Orthorhombic CaMgCo4O8 from first principles

CaMgCo4O8 was built from CaCo2O4 (Pnma) by relaxing it anew from a structure of space group Cmcm, then replacing 50% of the Ca by Mg in an ordered pattern.

We optimised the atoms and lattice with plane-wave LDA, keeping the symmetry. We then ran the hybrid HSEsol on the result. For comparison we relaxed it with the machine-learned potential PET-OMat-S and r2SCAN+rVV10.

Computing times, on virtual CPUs of a shared Intel Xeon (Granite Rapids) server
Method | k-points | One run
LDA | 12×12×4 | 2.1 min on 1 CPU
r2SCAN+rVV10 | 12×12×4 | 4.4 min on 2 CPUs
HSEsol | 7×7×2 | 2.8 min on 6 CPUs
PET-OMat-S | n/a | under 1 s on 1 CPU
One run is the wall time to compute the 14-atom cell from scratch, at fixed geometry with those k-points, plus any analysis of its bands, orbitals and charges, which differs between methods.

The properties listed below are for a state with no moment on Co.

Property | Method and value
Band gap (eV) | LDA gives 0.17, HSEsol gives 2.87, r2SCAN+rVV10 gives 1.00
Formation energy (eV/atom) | LDA gives −1.797, r2SCAN+rVV10 gives −1.811
Volume per atom (Å³) | LDA gives 8.60, PET-OMat-S gives 9.27, r2SCAN+rVV10 gives 8.90
Bulk modulus (GPa) | PET-OMat-S gives 168

At 0 K, LDA finds it unstable, with imaginary vibration at the zone centre (down to 99i cm⁻¹).

data_CaMgCo4O8
_symmetry_space_group_name_H-M 'Amm2'
_symmetry_Int_Tables_number 38
_cell_length_a 9.293
_cell_length_b 2.833
_cell_length_c 9.148
_cell_angle_alpha 90
_cell_angle_beta 90
_cell_angle_gamma 90
loop_
_atom_site_label
_atom_site_fract_x
_atom_site_fract_y
_atom_site_fract_z
O1 0.3487 0 0.2372
O2 0.1356 0 0.7688
O3 0.5 0 0.9365
O4 0 0 0.0442
O5 0.2407 0 0.5005
Mg1 0 0 0.3944
Ca1 0.5 0 0.6132
Co1 0.3147 0 0.862
Co2 0.1749 0 0.1375

Ca has 6 O at 2.15 to 2.30 Å; Mg has 8 O at 1.97 to 2.44 Å; Co has 6 O at 1.84 to 2.02 Å.